Cu2HgGeSe3Te (Amm2)

Cu2HgGeSe3Te was built from Cu2HgGeSe3Te (Cm) by rearranging the Se and Te atoms into a pattern of space group Amm2.

Method
VASP relaxed the cell in r2SCAN, with PBE PAW potentials (Cu, Ge_d, Se, Te, Hg), a 500 eV cutoff, Gaussian smearing of 0.1 eV. That geometry also served for the hybrid HSE06 (VASP). A copy was also relaxed with PBEsol (Quantum ESPRESSO).

Computing times, on virtual CPUs of a shared Intel Xeon server
Method | k-points | One run
r2SCAN (VASP) | 5×5×4 | not given
r2SCAN (GPAW) | 5×5×4 | 12 min on 8 CPUs
PBEsol (Quantum ESPRESSO) | 5×5×4 | not given
HSE06 (VASP) | 3×3×2 | not given
One run is the wall time to compute the 16-atom cell from scratch, at fixed geometry with those k-points, plus any analysis of its bands, orbitals and charges, which differs between methods.

Spin-orbit coupling is left out of the properties listed below, though the crystal holds Hg and Te.

Structure
The crystal is orthorhombic (Amm2). Its primitive cell in extended XYZ format, in Å:
16
Lattice="-4.1649 -4.5713 -3.3098 4.1649 -4.5674 -3.3152 0.0067 -4.9133 6.7776" pbc="T T T"
Cu 1.856 -7.052 0.007
Cu -2.071 -9.525 3.419
Cu -2.074 -7.054 0.01
Cu 1.859 -9.524 3.417
Ge -0.111 -3.492 0.021
Ge -0.108 -10.45 0.146
Se -0.109 -5.842 0.688
Se -2.005 -9.255 1.015
Se 2.146 -6.822 -2.396
Se 1.79 -9.253 1.012
Se -2.368 -6.824 -2.393
Se -0.112 -3.589 -2.42
Te -0.106 -12.959 0.747
Te -0.109 -10.659 -2.425
Hg -0.108 -5.931 3.423
Hg -0.111 -8.025 -3.265

Properties
Property | r2SCAN | HSE06 | PBEsol
Band gap (eV) | 0.00 | 0.17 | 0.00
Formation energy (eV/atom) | −0.247 | n/a | −0.170
Volume per atom (Å³) | 24.60 | n/a | 24.06

It has no band gap in r2SCAN.

Stability
At 0 K, the machine-learned potential PET-MAD-S 1.6 finds no imaginary vibration at the zone centre. In r2SCAN another ordering, of space group Cm, lies 7 meV/atom lower.